Crystal record: Ta4VMo (Amm2)

Ta4VMo was modelled from Nb5Mo (Cmmm) by replacing 80% of the Nb by Ta in an ordered pattern, then replacing Nb by V.

The geometry is from r2SCAN (VASP, 500 eV cutoff) under symmetry constraints. Values from PBEsol (GPAW) and the machine-learned potential MACE-MPA-0 follow a separate relaxation.

Computing times, on virtual CPUs of a shared Intel Xeon server
Method | k-points | One run
r2SCAN (VASP) | 11×8×11 | not given
PBEsol (GPAW) | 11×8×11 | 4.1 min on 8 CPUs
TM (VASP) | 11×8×11 | not given
MACE-MPA-0 | n/a | under 1 s on 1 CPU
One run is the wall time to compute the 6-atom cell from scratch, at fixed geometry with those k-points, plus any analysis of its bands, orbitals and charges, which differs between methods.

The density of states is a broadened average over interpolated bands, and can be 20% or more from the value at the Fermi level itself.

The crystal is orthorhombic (Amm2). Its primitive cell in POSCAR format:
Ta4VMo
1.0
3.2263 0 0
0 0 4.6001
1.6131 -6.8236 0
Ta V Mo
4 1 1
Direct
0.0045 0 0.9911
0.3256 0 0.3489
0.1629 0.5 0.6743
0.8371 0.5 0.3258
0.6686 0 0.6628
0.5014 0.5 0.9972

Formation energy (eV/atom): r2SCAN gives −0.053, PBEsol gives −0.047, MACE-MPA-0 gives −0.060
Volume per atom (Å³): r2SCAN gives 16.88, PBEsol gives 16.52, MACE-MPA-0 gives 16.96
Bulk modulus (GPa): MACE-MPA-0 gives 218
Density of states at E_F (states/eV per atom): r2SCAN gives 1.19, PBEsol gives 1.23

It has no band gap in r2SCAN, and the states at the Fermi level are mainly Ta d and V d.

At 0 K, MACE-MPA-0 finds no imaginary vibration in a supercell of 24 atoms.